Relaxed structures: GeSiN2O

A uniaxial stress strained GeSiN2O along [100]. Positive strain is tensile. Indices refer to the conventional cell of the ordered crystal (Cm). The atoms and the rest of the lattice relaxed, so that the only stress is the imposed one.

GeSiN2O (Cm), +0.5% uniaxial strain along [100], relaxed in PBEsol (GPAW):
{"group": "Cm", "cell": {"a": 5.674, "b": 9.13, "c": 5.006, "beta": 90.51}, "sites": [["Ge", "4b", 0.3512, 0.3224, 0.2245], ["N", "4b", 0.14, 0.1993, 0.3887], ["N", "4b", 0.3883, 0.2738, 0.869], ["O", "2a", 0.1946, 0, 0.8095], ["O", "2a", 0.2332, 0.5, 0.2817], ["Si", "4b", 0.1566, 0.1734, 0.7295]]}

GeSiN2O (Cm), +1% uniaxial strain along [100], relaxed in PBEsol (GPAW):
{"group": "Cm", "cell": {"a": 5.703, "b": 9.119, "c": 5.004, "beta": 90.5}, "sites": [["Ge", "4b", 0.3522, 0.3218, 0.2245], ["N", "4b", 0.1397, 0.2001, 0.3888], ["N", "4b", 0.3886, 0.2728, 0.8689], ["O", "2a", 0.1917, 0, 0.8096], ["O", "2a", 0.2358, 0.5, 0.2814], ["Si", "4b", 0.1558, 0.1738, 0.7296]]}

GeSiN2O (Cm), +1.5% uniaxial strain along [100], relaxed in PBEsol (GPAW):
{"group": "Cm", "cell": {"a": 5.731, "b": 9.104, "c": 5.002, "beta": 90.51}, "sites": [["Ge", "4b", 0.353, 0.3213, 0.2246], ["N", "4b", 0.1394, 0.2007, 0.3888], ["N", "4b", 0.3889, 0.272, 0.8689], ["O", "2a", 0.1893, 0, 0.8097], ["O", "2a", 0.2378, 0.5, 0.2809], ["Si", "4b", 0.1552, 0.1742, 0.7297]]}

GeSiN2O (Cm), +1.5% uniaxial strain along [100], other dimensions held, relaxed in PBEsol (GPAW):
{"group": "Cm", "cell": {"a": 5.731, "b": 9.142, "c": 5.011, "beta": 90.45}, "sites": [["Ge", "4b", 0.3532, 0.3214, 0.2247], ["N", "4b", 0.1391, 0.2015, 0.3895], ["N", "4b", 0.389, 0.2714, 0.8695], ["O", "2a", 0.1876, 0, 0.8074], ["O", "2a", 0.2399, 0.5, 0.2801], ["Si", "4b", 0.1551, 0.1742, 0.7298]]}
